Relaxed structures: CoSi

In CoSi, one Si atom in 16 was replaced by Nb or Rh. All runs used one cell of 32 atoms, in which the atoms and the lattice relaxed.

Nb substituting for Si in CoSi (P213), 1 in 16, relaxed in r2SCAN:
{"group": "R3", "cell": {"a": 12.437, "c": 7.734}, "sites": [["Co", "3a", 0, 0, 0.9171], ["Co", "9b", 0.0485, 0.7011, 0.7], ["Co", "9b", 0.0525, 0.206, 0.703], ["Co", "9b", 0.1353, 0.0146, 0.3572], ["Co", "9b", 0.152, 0.4513, 0.7], ["Co", "9b", 0.1678, 0.3361, 0.2299], ["Nb", "3a", 0, 0, 0.601], ["Si", "9b", 0.0205, 0.3843, 0.1354], ["Si", "9b", 0.0216, 0.8826, 0.1357], ["Si", "9b", 0.0327, 0.8126, 0.4657], ["Si", "9b", 0.1664, 0.8321, 0.9276], ["Si", "9b", 0.1875, 0.7208, 0.4729]]}

Nb substituting for Si in CoSi (P213), 1 in 16, relaxed in PBEsol:
{"group": "R3", "cell": {"a": 12.441, "c": 7.73}, "sites": [["Co", "3a", 0, 0, 0.9168], ["Co", "9b", 0.0484, 0.7011, 0.7], ["Co", "9b", 0.0522, 0.2058, 0.7027], ["Co", "9b", 0.1351, 0.0146, 0.3578], ["Co", "9b", 0.1521, 0.4512, 0.7], ["Co", "9b", 0.1676, 0.3358, 0.2298], ["Nb", "3a", 0, 0, 0.6011], ["Si", "9b", 0.0207, 0.3843, 0.1353], ["Si", "9b", 0.0218, 0.8828, 0.1358], ["Si", "9b", 0.0322, 0.8126, 0.4663], ["Si", "9b", 0.1664, 0.8322, 0.9273], ["Si", "9b", 0.1878, 0.7207, 0.4724]]}

Nb substituting for Si in CoSi (P213), 1 in 16, relaxed in r2SCAN+rVV10:
{"group": "R3", "cell": {"a": 12.414, "c": 7.719}, "sites": [["Co", "3a", 0, 0, 0.917], ["Co", "9b", 0.0486, 0.701, 0.7], ["Co", "9b", 0.0526, 0.206, 0.7029], ["Co", "9b", 0.1353, 0.0147, 0.3572], ["Co", "9b", 0.1519, 0.4512, 0.6999], ["Co", "9b", 0.1678, 0.3362, 0.2301], ["Nb", "3a", 0, 0, 0.6009], ["Si", "9b", 0.0205, 0.3843, 0.1354], ["Si", "9b", 0.0216, 0.8826, 0.1357], ["Si", "9b", 0.0327, 0.8126, 0.4657], ["Si", "9b", 0.1664, 0.8321, 0.9277], ["Si", "9b", 0.1874, 0.7208, 0.4728]]}

Rh substituting for Si in CoSi (P213), 1 in 16, relaxed in r2SCAN:
{"group": "R3", "cell": {"a": 12.38, "c": 7.751}, "sites": [["Co", "3a", 0, 0, 0.9203], ["Co", "9b", 0.0433, 0.7004, 0.7052], ["Co", "9b", 0.0519, 0.2132, 0.7095], ["Co", "9b", 0.1382, 0.017, 0.3503], ["Co", "9b", 0.154, 0.451, 0.6987], ["Co", "9b", 0.1666, 0.3348, 0.2277], ["Rh", "3a", 0, 0, 0.5969], ["Si", "9b", 0.0221, 0.884, 0.1343], ["Si", "9b", 0.0233, 0.3882, 0.1367], ["Si", "9b", 0.0319, 0.8204, 0.4748], ["Si", "9b", 0.1647, 0.83, 0.9282], ["Si", "9b", 0.19, 0.1387, 0.7956]]}

Rh substituting for Si in CoSi (P213), 1 in 16, relaxed in PBEsol:
{"group": "R3", "cell": {"a": 12.384, "c": 7.747}, "sites": [["Co", "3a", 0, 0, 0.9199], ["Co", "9b", 0.0431, 0.7002, 0.7051], ["Co", "9b", 0.0518, 0.2126, 0.7091], ["Co", "9b", 0.138, 0.0171, 0.3509], ["Co", "9b", 0.1541, 0.4512, 0.6987], ["Co", "9b", 0.1664, 0.3346, 0.2278], ["Rh", "3a", 0, 0, 0.597], ["Si", "9b", 0.0222, 0.8838, 0.1344], ["Si", "9b", 0.0232, 0.3878, 0.1367], ["Si", "9b", 0.0318, 0.8202, 0.4749], ["Si", "9b", 0.1648, 0.8301, 0.9278], ["Si", "9b", 0.1899, 0.1384, 0.7955]]}

Rh substituting for Si in CoSi (P213), 1 in 16, relaxed in r2SCAN+rVV10:
{"group": "R3", "cell": {"a": 12.356, "c": 7.734}, "sites": [["Co", "3a", 0, 0, 0.9201], ["Co", "9b", 0.0436, 0.7003, 0.7048], ["Co", "9b", 0.0519, 0.213, 0.7092], ["Co", "9b", 0.1382, 0.0171, 0.3505], ["Co", "9b", 0.1539, 0.4509, 0.6987], ["Co", "9b", 0.1666, 0.3348, 0.228], ["Rh", "3a", 0, 0, 0.5969], ["Si", "9b", 0.022, 0.884, 0.1344], ["Si", "9b", 0.0232, 0.3881, 0.1367], ["Si", "9b", 0.032, 0.8203, 0.4746], ["Si", "9b", 0.1647, 0.8301, 0.9283], ["Si", "9b", 0.1902, 0.1389, 0.7958]]}
